Relaxed structures: Cd2SSe

The amount of As in Cd2SSe was varied, by putting it in place of one S atom (site 2 of 2) in cells of 32 and 16 atoms. In each cell the atoms and the lattice relaxed.

Cd2SSe (P3m1), relaxed in SCAN (VASP):
{"group": "P3m1", "cell": {"a": 4.241, "c": 13.814}, "sites": [["Cd", "1a", 0, 0, 0.2496], ["Cd", "1a", 0, 0, 0.7496], ["Cd", "1c", "2/3", "1/3", 0.0111], ["Cd", "1c", "2/3", "1/3", 0.49], ["S", "1a", 0, 0, 0.0658], ["S", "1c", "2/3", "1/3", 0.3056], ["Se", "1a", 0, 0, 0.558], ["Se", "1c", "2/3", "1/3", 0.8184]]}

Cd2SSe (P3m1), relaxed in LDA (SIESTA):
{"group": "P3m1", "cell": {"a": 4.147, "c": 13.559}, "sites": [["Cd", "1a", 0, 0, 0.2498], ["Cd", "1a", 0, 0, 0.7499], ["Cd", "1c", "2/3", "1/3", 0.0111], ["Cd", "1c", "2/3", "1/3", 0.4885], ["S", "1a", 0, 0, 0.0659], ["S", "1c", "2/3", "1/3", 0.3053], ["Se", "1a", 0, 0, 0.5586], ["Se", "1c", "2/3", "1/3", 0.8192]]}

As substituting for S (site 2 of 2) in Cd2SSe (P3m1), 12.5% As, spin-polarized, relaxed in PBEsol (VASP):
{"group": "P3m1", "cell": {"a": 8.423, "c": 13.881}, "sites": [["As", "1a", 0, 0, 0.3093], ["Cd", "1a", 0, 0, 0.0119], ["Cd", "1a", 0, 0, 0.4926], ["Cd", "1c", "2/3", "1/3", 0.2519], ["Cd", "1c", "2/3", "1/3", 0.7445], ["Cd", "3d", 0.0035, 0.5017, 0.4885], ["Cd", "3d", 0.1672, 0.3343, 0.7521], ["Cd", "3d", 0.1675, 0.3349, 0.2462], ["Cd", "3d", 0.5014, 0.0027, 0.0089], ["S", "1c", "2/3", "1/3", 0.0683], ["S", "3d", 0.0014, 0.5007, 0.3062], ["S", "3d", 0.1681, 0.3361, 0.0633], ["Se", "1a", 0, 0, 0.8204], ["Se", "1c", "2/3", "1/3", 0.555], ["Se", "3d", 0.1678, 0.3356, 0.5626], ["Se", "3d", 0.5018, 0.0035, 0.8186]]}

As substituting for S (site 2 of 2) in Cd2SSe (P3m1), 25% As, spin-polarized, relaxed in PBEsol (VASP):
16
Lattice="2.0996 -3.6365 0 -4.1991 0 0 0 0 -28.0818" pbc="T T T"
Cd 0 -2.424 -28.073
Se 0 -2.424 -25.434
Cd 0 0 -24.468
Se 0 0 -21.838
Cd 0 -2.424 -20.871
S 0 -2.424 -18.347
Cd 0 0 -17.565
S 0 0 -15.034
Cd 0 -2.424 -14.252
Se 0 -2.424 -11.616
Cd 0 0 -10.639
Se 0 0 -8.02
Cd 0 -2.424 -6.991
As 0 -2.424 -4.393
Cd 0 0 -3.306
S 0 0 -0.778

As substituting for S (site 2 of 2) in Cd2SSe (P3m1), 25% As, spin-polarized, relaxed in SCAN (VASP):
16
Lattice="2.1083 -3.6517 0 -4.2166 0 0 0 0 -28.2391" pbc="T T T"
Cd 0 -2.434 -28.23
Se 0 -2.434 -25.576
Cd 0 0 -24.598
Se 0 0 -21.952
Cd 0 -2.434 -20.974
S 0 -2.434 -18.44
Cd 0 0 -17.654
S 0 0 -15.11
Cd 0 -2.434 -14.313
Se 0 -2.434 -11.671
Cd 0 0 -10.702
Se 0 0 -8.072
Cd 0 -2.434 -7.041
As 0 -2.434 -4.431
Cd 0 0 -3.354
S 0 0 -0.803

As substituting for S (site 2 of 2) in Cd2SSe (P3m1), 25% As, spin-polarized, relaxed in LDA (SIESTA):
16
Lattice="2.062 -3.5715 0 -4.124 0 0 0 0 -27.7284" pbc="T T T"
Cd 0 -2.381 -27.723
Se 0 -2.381 -25.123
Cd 0 0 -24.159
Se 0 0 -21.57
Cd 0 -2.381 -20.595
S 0 -2.381 -18.115
Cd 0 0 -17.341
S 0 0 -14.85
Cd 0 -2.381 -14.083
Se 0 -2.381 -11.484
Cd 0 0 -10.503
Se 0 0 -7.926
Cd 0 -2.381 -6.884
As 0 -2.381 -4.331
Cd 0 0 -3.256
S 0 0 -0.767
